Relaxed structures: Ba4SrAu

Films of Ba4SrAu were cut with (010) or (110) faces. Each has the bulk's composition, and bare surfaces. Indices refer to the conventional cell of the ordered crystal (P21/m). The in-plane lattice was held at the bulk's, and all atoms relaxed.

Ba4SrAu (P21/m), relaxed in PBEsol:
{"group": "P2_1/m", "cell": {"a": 6.955, "b": 8.352, "c": 10.469, "beta": 101.46}, "sites": [["Au", "2e", 0.3616, 0.75, 0.0436], ["Ba", "2e", 0.1085, 0.25, 0.0533], ["Ba", "2e", 0.2078, 0.75, 0.3261], ["Ba", "4f", 0.3539, 0.5135, 0.7935], ["Sr", "2e", 0.2281, 0.25, 0.4391]]}

The (010) surface of Ba4SrAu (P21/m), 12.5 Å film, relaxed in r2SCAN:
18
Lattice="10.6468 0.0264 0 -1.3906 6.9838 0 0 0 25.2465" pbc="T T F"
Ba 9.157 2.582 6.578
Sr 5.07 5.508 7.893
Ba 2.922 1.519 8.158
Au -0.15 2.235 9.376
Ba 8.941 5.947 9.467
Ba 7.25 2.3 10.258
Ba 1.676 4.639 10.57
Sr 3.831 1.409 12.623
Ba -0.102 1.459 12.623
Au 9.198 4.807 12.623
Ba 5.75 5.466 12.623
Ba 1.676 4.639 14.676
Ba 7.25 2.3 14.988
Ba 8.941 5.947 15.78
Au -0.15 2.235 15.871
Ba 2.922 1.519 17.088
Sr 5.07 5.508 17.354
Ba 9.157 2.582 18.669

The (010) surface of Ba4SrAu (P21/m), 12.5 Å film, relaxed in PBEsol:
18
Lattice="10.4691 0.0023 0 -1.3828 6.8249 0 0 0 25.2465" pbc="T T F"
Ba 8.947 2.449 6.738
Sr 4.956 5.365 8.113
Ba 2.866 1.486 8.312
Au -0.143 2.196 9.46
Ba 8.748 5.768 9.533
Ba 7.165 2.238 10.399
Ba 1.629 4.583 10.646
Ba -0.047 1.384 12.623
Sr 3.812 1.438 12.623
Au 9.031 4.606 12.623
Ba 5.662 5.356 12.623
Ba 1.629 4.583 14.6
Ba 7.165 2.238 14.847
Ba 8.748 5.768 15.713
Au -0.143 2.196 15.786
Ba 2.866 1.486 16.934
Sr 4.956 5.365 17.134
Ba 8.947 2.449 18.509

The (110) surface of Ba4SrAu (P21/m), 10.6 Å film, relaxed in r2SCAN:
24
Lattice="10.6468 0.0167 0 -1.3906 11.1919 0 0 0 23.3828" pbc="T T F"
Sr 4.155 5.69 6.827
Ba 7.397 9.223 6.936
Ba 0.95 1.54 7.45
Ba -0.5 6.166 8.207
Ba 6.99 2.832 8.549
Ba 2.685 9.485 8.477
Au -0.678 9.666 9.078
Au 10.216 3.009 9.809
Sr 6.346 6.737 10.425
Ba 7.379 11.089 10.638
Ba 2.571 4.766 10.729
Ba 1.953 0.795 11.354
Ba -0.531 8.074 12.029
Ba 9.497 4.12 12.654
Ba 3.299 8.989 12.745
Sr 5.722 2.149 12.958
Au 1.852 5.877 13.574
Au 0.709 10.395 14.305
Ba 5.078 6.054 14.834
Ba 7.993 10.593 14.906
Ba 1.922 2.703 15.176
Ba 0.471 7.33 15.933
Ba 3.281 10.855 16.447
Sr 7.913 3.196 16.555

The (110) surface of Ba4SrAu (P21/m), 10.6 Å film, relaxed in PBEsol:
24
Lattice="10.4691 0.0014 0 -1.3828 10.7784 0 0 0 23.3828" pbc="T T F"
Sr 4.041 5.47 6.944
Ba 7.169 8.863 7.051
Ba 0.916 1.439 7.505
Ba -0.539 5.911 8.275
Ba 6.84 2.701 8.568
Ba 2.621 9.124 8.617
Au -0.728 9.257 9.121
Au 9.989 2.871 9.818
Sr 6.252 6.477 10.497
Ba 2.523 4.607 10.736
Ba 7.221 10.667 10.666
Ba 1.878 0.784 11.344
Ba -0.492 7.754 12.039
Ba 9.331 3.932 12.646
Ba 3.251 8.651 12.716
Sr 5.603 2.063 12.886
Au 1.865 5.669 13.565
Au 0.731 10.06 14.261
Ba 5.014 5.839 14.815
Ba 7.851 10.194 14.766
Ba 1.924 2.627 15.107
Ba 0.47 7.099 15.878
Ba 3.303 10.455 16.332
Sr 7.814 3.07 16.439
